Crystal record: CaAu2Al (Pnma)

The starting structure is a calculated one from the Open Quantum Materials Database.

The geometry is from r2SCAN (our DFT code, 500 eV cutoff) under symmetry constraints. Single-point runs followed with the hybrid HSE06 (our DFT code). Values from PBEsol (our DFT code) and the machine-learned potential PET-OMat-S follow a separate relaxation.

Computing times, on virtual CPUs of a shared AMD EPYC server
Method | k-points | One run
r2SCAN (our DFT code) | 5×5×6 | 2.2 min on 2 CPUs
r2SCAN (GPAW) | 5×5×6 | not given
PBEsol (our DFT code) | 5×5×6 | 1.9 min on 1 CPU
mBEEF (VASP) | 5×5×6 | not given
r2SCAN+SOC (our DFT code) | 5×5×6 | 1.8 min on 4 CPUs
HSE06 (our DFT code) | 5×5×6 | 83 s on 12 CPUs
PET-OMat-S | n/a | under 1 s on 1 CPU
One run is the wall time to compute the 16-atom cell from scratch, at fixed geometry with those k-points, plus any analysis of its bands, orbitals and charges, which differs between methods.

HSE06 tends to make a metal's bands too wide and its moments too large, so a GGA is often nearer to measurement. The density of states is a broadened average over interpolated bands, and can be 20% or more from the value at the Fermi level itself.

The crystal is orthorhombic (Pnma). Its primitive cell in fractional coordinates:
a, b, c = 7.512, 7.101, 6.131 Å; α, β, γ = 90°, 90°, 90°
Al 0.8715 0.75 0.3505
Al 0.1285 0.25 0.6495
Al 0.6285 0.25 0.8505
Al 0.3715 0.75 0.1495
Ca 0.5204 0.75 0.6549
Ca 0.4796 0.25 0.3451
Ca 0.9796 0.25 0.1549
Ca 0.0204 0.75 0.8451
Au 0.681 0.5517 0.0779
Au 0.319 0.4483 0.9221
Au 0.819 0.4483 0.5779
Au 0.181 0.5517 0.4221
Au 0.181 0.9483 0.4221
Au 0.819 0.0517 0.5779
Au 0.319 0.0517 0.9221
Au 0.681 0.9483 0.0779

At 0 K, PBEsol finds it unstable, with imaginary vibration at the zone centre (down to 26i cm⁻¹).

Property | r2SCAN | HSE06 | PBEsol | PET-OMat-S
Formation energy (eV/atom) | −0.741 | n/a | −0.701 | −0.715
Volume per atom (Å³) | 20.44 | n/a | 19.90 | 20.82
Bulk modulus (GPa) | n/a | n/a | 81 | 70
Density of states within 0.4 eV of E_F (states/eV per atom) | 0.32 | 0.27 | 0.35 | n/a
Shear modulus (GPa) | n/a | n/a | 32 | 26
Debye temperature from elasticity (K) | n/a | n/a | 224 | 203
Highest phonon at Γ (cm⁻¹) | n/a | n/a | 310 | 286

It has no band gap in r2SCAN. It has none in HSE06 either.